Relaxed structures: ZrW2TiC4

Films of ZrW2TiC4 with (010) faces were cut to different thicknesses. Each has the bulk's composition, and bare surfaces. Indices refer to the conventional cell of the ordered crystal (C2/m). On the hexagonal axes of the simpler crystal in which Ti and Zr aren't told apart, (010) is of the type {11-20}. The in-plane lattice was held at the bulk's, and all atoms relaxed.

The (010) surface of ZrW2TiC4 (C2/m), 4.7 Å film, relaxed in PBE (Quantum ESPRESSO):
24
Lattice="5.4672 -0.0004 0 -1.7675 10.2805 0 0 0 16.1192" pbc="T T F"
C 1.85 1.433 6.475
C -0.145 3.784 6.485
Zr 1.85 5.14 6.487
C 3.844 6.496 6.485
C 1.85 8.847 6.475
Ti 0 0 6.668
W 3.661 2.599 6.735
W 0.038 7.682 6.735
Zr 2.734 0 8.06
C 4.617 1.308 8.06
W 0.946 2.539 8.06
C 2.733 3.879 8.06
Ti -0.884 5.14 8.06
C 0.966 6.401 8.06
W 2.754 7.742 8.06
C -0.917 8.972 8.06
W 3.661 2.599 9.384
W 0.038 7.682 9.384
Ti 0 0 9.451
C 1.85 1.433 9.644
C -0.145 3.784 9.634
Zr 1.85 5.14 9.632
C 3.844 6.496 9.634
C 1.85 8.847 9.644

The (010) surface of ZrW2TiC4 (C2/m), 6.2 Å film, relaxed in PBE (Quantum ESPRESSO):
32
Lattice="5.4672 -0.0004 0 -1.7675 10.2805 0 0 0 17.6787" pbc="T T F"
C 1.91 1.446 6.462
C -0.138 3.782 6.511
Zr 1.85 5.14 6.477
C 3.837 6.498 6.511
C 1.789 8.834 6.462
Ti 0 0 6.683
W 3.655 2.576 6.799
W 0.045 7.704 6.799
W 0.902 2.573 7.905
W 2.797 7.708 7.905
Zr 2.734 0 8.011
C 4.63 1.292 8.037
C 2.758 3.837 8.033
Ti -0.884 5.14 7.98
C 0.941 6.443 8.033
C -0.93 8.988 8.037
C 1.825 1.302 9.646
C -0.046 3.848 9.642
C 3.746 6.432 9.642
C 1.875 8.978 9.646
Ti 0 0 9.699
Zr 1.85 5.14 9.668
W 3.681 2.567 9.774
W 0.019 7.713 9.774
W 0.928 2.564 10.879
W 2.771 7.716 10.879
Ti -0.884 5.14 10.996
Zr 2.734 0 11.202
C 4.721 1.358 11.168
C 2.673 3.694 11.216
C 1.027 6.587 11.216
C -1.021 8.922 11.168

The (010) surface of ZrW2TiC4 (C2/m), 7.8 Å film, relaxed in PBE (Quantum ESPRESSO):
40
Lattice="5.4672 -0.0004 0 -1.7675 10.2805 0 0 0 19.2383" pbc="T T F"
C 1.901 1.447 6.451
C -0.146 3.782 6.477
Zr 1.85 5.14 6.489
C 3.846 6.498 6.477
C 1.799 8.833 6.451
Ti 0 0 6.683
W 3.674 2.579 6.77
W 0.026 7.702 6.77
W 0.917 2.556 7.913
W 2.783 7.724 7.913
Zr 2.734 0 8.003
C 4.622 1.297 8.048
C 2.781 3.831 8.035
Ti -0.884 5.14 8.009
C 0.919 6.449 8.035
C -0.923 8.983 8.048
Ti 0 0 9.619
C 1.767 1.36 9.619
W 3.706 2.589 9.619
C -0.02 3.817 9.619
Zr 1.85 5.14 9.619
C 3.72 6.464 9.619
W -0.007 7.692 9.619
C 1.933 8.92 9.619
Zr 2.734 0 11.235
C 4.622 1.297 11.19
C 2.781 3.831 11.203
Ti -0.884 5.14 11.229
C 0.919 6.449 11.203
C -0.923 8.983 11.19
W 0.917 2.556 11.325
W 2.783 7.724 11.325
W 3.674 2.579 12.468
W 0.026 7.702 12.468
Ti 0 0 12.555
Zr 1.85 5.14 12.75
C 1.901 1.447 12.787
C -0.146 3.782 12.761
C 3.846 6.498 12.761
C 1.799 8.833 12.787
